Computed properties of ZnSnO2 (I4mm)

ZnSnO2 was built from MgSnO2 (Cmc21; itself made from SnO by substitution) by replacing Mg by Zn.

PBE+D3(BJ): plane-wave DFT (VASP), gave the structure
G0W0@PBE: many-body GW (VASP), at the PBE+D3(BJ) geometry
SevenNet-0+D3(BJ): machine-learned potential, relaxed for itself
r2SCAN+D3(BJ): meta-GGA DFT (GPAW), relaxed for itself

Computing times, on virtual CPUs of a shared server
Method | k-points | One run
PBE+D3(BJ) (VASP) | 8×8×8 | not given
r2SCAN+D3(BJ) (GPAW) | 8×8×8 | 3.3 min on 8 CPUs
HSE06 (VASP) | 4×4×4 | not given
G0W0@PBE (VASP) | 4×4×4 | not given
SevenNet-0+D3(BJ) | n/a | under 1 s on 1 CPU
One run is the wall time to compute the 4-atom cell from scratch, at fixed geometry with those k-points, plus any analysis of its bands, orbitals and charges, which differs between methods.

The G0W0@PBE gap is rough, as its k-mesh is coarse. In PBE+D3(BJ), the valence edge lies off the points of symmetry and was only roughly located, which at times puts the hole mass 10% or more off.

Property | Method and value
Band gap (eV) | PBE+D3(BJ) gives 1.16, G0W0@PBE gives 2.06, r2SCAN+D3(BJ) gives 1.74
Formation energy (eV/atom) | PBE+D3(BJ) gives −1.330, SevenNet-0+D3(BJ) gives −1.294
Volume per atom (Å³) | PBE+D3(BJ) gives 16.25, SevenNet-0+D3(BJ) gives 16.03, r2SCAN+D3(BJ) gives 15.67
Bulk modulus (GPa) | SevenNet-0+D3(BJ) gives 85
Harmonic-mean electron mass (m_e) | PBE+D3(BJ) gives 0.242
Harmonic-mean hole mass (m_e) | PBE+D3(BJ) gives 0.55
Highest TO phonon at Γ (cm⁻¹) | PBE+D3(BJ) gives 523, SevenNet-0+D3(BJ) gives 464

In PBE+D3(BJ) the gap is indirect; the conduction edge is mainly Zn s, Sn s and O s.

At 0 K, PBE+D3(BJ) finds almost no stiffness against one strain.

The crystal is tetragonal (I4mm). Its primitive cell in fractional coordinates:
a, b, c = 3.821, 3.821, 5.207 Å; α, β, γ = 68.47°, 111.53°, 90°
O 0.4964 0.0036 0.4929
O 0.9964 0.5036 0.4929
Zn 0.4001 0.5999 0.3003
Sn 0.107 0.893 0.7139